Relaxed structures: SrMgPtGe2

In SrMgPtGe2, every Sr atom was replaced by Ca, Ba or La. Each began in the structure of SrMgPtGe2, and the atoms and the lattice relaxed within its symmetry.

SrMgPtGe2 (I-4m2), relaxed in PBEsol (our DFT code):
{"group": "I-4m2", "cell": {"a": 4.256, "c": 11.088}, "sites": [["Ge", "4e", 0, 0, 0.3863], ["Mg", "2d", 0, 0.5, 0.75], ["Pt", "2c", 0, 0.5, 0.25], ["Sr", "2a", 0, 0, 0]]}

SrMgPtGe2 (I-4m2), relaxed in optB88-vdW (VASP):
{"group": "I-4m2", "cell": {"a": 4.317, "c": 11.29}, "sites": [["Ge", "4e", 0, 0, 0.3855], ["Mg", "2d", 0, 0.5, 0.75], ["Pt", "2c", 0, 0.5, 0.25], ["Sr", "2a", 0, 0, 0]]}

SrMgPtGe2 (I-4m2), relaxed in SOGGA11 (VASP):
{"group": "I-4m2", "cell": {"a": 4.368, "c": 11.24}, "sites": [["Ge", "4e", 0, 0, 0.3834], ["Mg", "2d", 0, 0.5, 0.75], ["Pt", "2c", 0, 0.5, 0.25], ["Sr", "2a", 0, 0, 0]]}

SrMgPtGe2 (I-4m2), relaxed in r2SCAN+SOC (our DFT code):
{"group": "I-4m2", "cell": {"a": 4.287, "c": 11.126}, "sites": [["Ge", "4e", 0, 0, 0.3854], ["Mg", "2d", 0, 0.5, 0.75], ["Pt", "2c", 0, 0.5, 0.25], ["Sr", "2a", 0, 0, 0]]}

SrMgPtGe2 (I-4m2), relaxed in HSE06 (our DFT code):
{"group": "I-4m2", "cell": {"a": 4.286, "c": 11.134}, "sites": [["Ge", "4e", 0, 0, 0.3865], ["Mg", "2d", 0, 0.5, 0.75], ["Pt", "2c", 0, 0.5, 0.25], ["Sr", "2a", 0, 0, 0]]}

CaMgPtGe2 (I-4m2), relaxed in PBEsol (our DFT code):
{"group": "I-4m2", "cell": {"a": 4.136, "c": 11.105}, "sites": [["Ca", "2a", 0, 0, 0], ["Ge", "4e", 0, 0, 0.3904], ["Mg", "2d", 0, 0.5, 0.75], ["Pt", "2c", 0, 0.5, 0.25]]}

CaMgPtGe2 (I-4m2), relaxed in optB88-vdW (VASP):
{"group": "I-4m2", "cell": {"a": 4.183, "c": 11.309}, "sites": [["Ca", "2a", 0, 0, 0], ["Ge", "4e", 0, 0, 0.3903], ["Mg", "2d", 0, 0.5, 0.75], ["Pt", "2c", 0, 0.5, 0.25]]}

CaMgPtGe2 (I-4m2), relaxed in SOGGA11 (VASP):
{"group": "I-4m2", "cell": {"a": 4.245, "c": 11.217}, "sites": [["Ca", "2a", 0, 0, 0], ["Ge", "4e", 0, 0, 0.3881], ["Mg", "2d", 0, 0.5, 0.75], ["Pt", "2c", 0, 0.5, 0.25]]}

CaMgPtGe2 (I-4m2), relaxed in r2SCAN+SOC (our DFT code):
{"group": "I-4m2", "cell": {"a": 4.161, "c": 11.112}, "sites": [["Ca", "2a", 0, 0, 0], ["Ge", "4e", 0, 0, 0.3899], ["Mg", "2d", 0, 0.5, 0.75], ["Pt", "2c", 0, 0.5, 0.25]]}

CaMgPtGe2 (I-4m2), relaxed in HSE06 (our DFT code):
{"group": "I-4m2", "cell": {"a": 4.168, "c": 11.123}, "sites": [["Ca", "2a", 0, 0, 0], ["Ge", "4e", 0, 0, 0.3903], ["Mg", "2d", 0, 0.5, 0.75], ["Pt", "2c", 0, 0.5, 0.25]]}

BaMgPtGe2 (I-4m2), relaxed in optB88-vdW (VASP):
{"group": "I-4m2", "cell": {"a": 4.462, "c": 11.389}, "sites": [["Ba", "2a", 0, 0, 0], ["Ge", "4e", 0, 0, 0.3782], ["Mg", "2d", 0, 0.5, 0.75], ["Pt", "2c", 0, 0.5, 0.25]]}

BaMgPtGe2 (I-4m2), relaxed in SOGGA11 (VASP):
{"group": "I-4m2", "cell": {"a": 4.472, "c": 11.328}, "sites": [["Ba", "2a", 0, 0, 0], ["Ge", "4e", 0, 0, 0.378], ["Mg", "2d", 0, 0.5, 0.75], ["Pt", "2c", 0, 0.5, 0.25]]}

BaMgPtGe2 (I-4m2), relaxed in r2SCAN+SOC (our DFT code):
{"group": "I-4m2", "cell": {"a": 4.431, "c": 11.276}, "sites": [["Ba", "2a", 0, 0, 0], ["Ge", "4e", 0, 0, 0.3774], ["Mg", "2d", 0, 0.5, 0.75], ["Pt", "2c", 0, 0.5, 0.25]]}

BaMgPtGe2 (I-4m2), relaxed in HSE06 (our DFT code):
{"group": "I-4m2", "cell": {"a": 4.432, "c": 11.213}, "sites": [["Ba", "2a", 0, 0, 0], ["Ge", "4e", 0, 0, 0.3802], ["Mg", "2d", 0, 0.5, 0.75], ["Pt", "2c", 0, 0.5, 0.25]]}

LaMgPtGe2 (I-4m2), relaxed in optB88-vdW (VASP):
{"group": "I-4m2", "cell": {"a": 4.264, "c": 11.277}, "sites": [["Ge", "4e", 0, 0, 0.3873], ["La", "2a", 0, 0, 0], ["Mg", "2d", 0, 0.5, 0.75], ["Pt", "2c", 0, 0.5, 0.25]]}

LaMgPtGe2 (I-4m2), relaxed in SOGGA11 (VASP):
{"group": "I-4m2", "cell": {"a": 4.268, "c": 11.195}, "sites": [["Ge", "4e", 0, 0, 0.3871], ["La", "2a", 0, 0, 0], ["Mg", "2d", 0, 0.5, 0.75], ["Pt", "2c", 0, 0.5, 0.25]]}

LaMgPtGe2 (I-4m2), held on the lattice of SrMgPtGe2, relaxed in r2SCAN (our DFT code):
{"group": "I-4m2", "cell": {"a": 4.29, "c": 11.131}, "sites": [["Ge", "4e", 0, 0, 0.3864], ["La", "2a", 0, 0, 0], ["Mg", "2d", 0, 0.5, 0.75], ["Pt", "2c", 0, 0.5, 0.25]]}

LaMgPtGe2 (I-4m2), held on the lattice of SrMgPtGe2, relaxed in PBEsol (our DFT code):
{"group": "I-4m2", "cell": {"a": 4.256, "c": 11.088}, "sites": [["Ge", "4e", 0, 0, 0.3871], ["La", "2a", 0, 0, 0], ["Mg", "2d", 0, 0.5, 0.75], ["Pt", "2c", 0, 0.5, 0.25]]}

LaMgPtGe2 (I-4m2), held on the lattice of SrMgPtGe2, relaxed in optB88-vdW (VASP):
{"group": "I-4m2", "cell": {"a": 4.317, "c": 11.29}, "sites": [["Ge", "4e", 0, 0, 0.3865], ["La", "2a", 0, 0, 0], ["Mg", "2d", 0, 0.5, 0.75], ["Pt", "2c", 0, 0.5, 0.25]]}

LaMgPtGe2 (I-4m2), held on the lattice of SrMgPtGe2, relaxed in SOGGA11 (VASP):
{"group": "I-4m2", "cell": {"a": 4.368, "c": 11.241}, "sites": [["Ge", "4e", 0, 0, 0.3854], ["La", "2a", 0, 0, 0], ["Mg", "2d", 0, 0.5, 0.75], ["Pt", "2c", 0, 0.5, 0.25]]}

LaMgPtGe2 (I-4m2), held on the lattice of SrMgPtGe2, relaxed in r2SCAN+SOC (our DFT code):
{"group": "I-4m2", "cell": {"a": 4.287, "c": 11.125}, "sites": [["Ge", "4e", 0, 0, 0.3862], ["La", "2a", 0, 0, 0], ["Mg", "2d", 0, 0.5, 0.75], ["Pt", "2c", 0, 0.5, 0.25]]}

LaMgPtGe2 (I-4m2), held on the lattice of SrMgPtGe2, relaxed in HSE06 (our DFT code):
{"group": "I-4m2", "cell": {"a": 4.286, "c": 11.134}, "sites": [["Ge", "4e", 0, 0, 0.3867], ["La", "2a", 0, 0, 0], ["Mg", "2d", 0, 0.5, 0.75], ["Pt", "2c", 0, 0.5, 0.25]]}
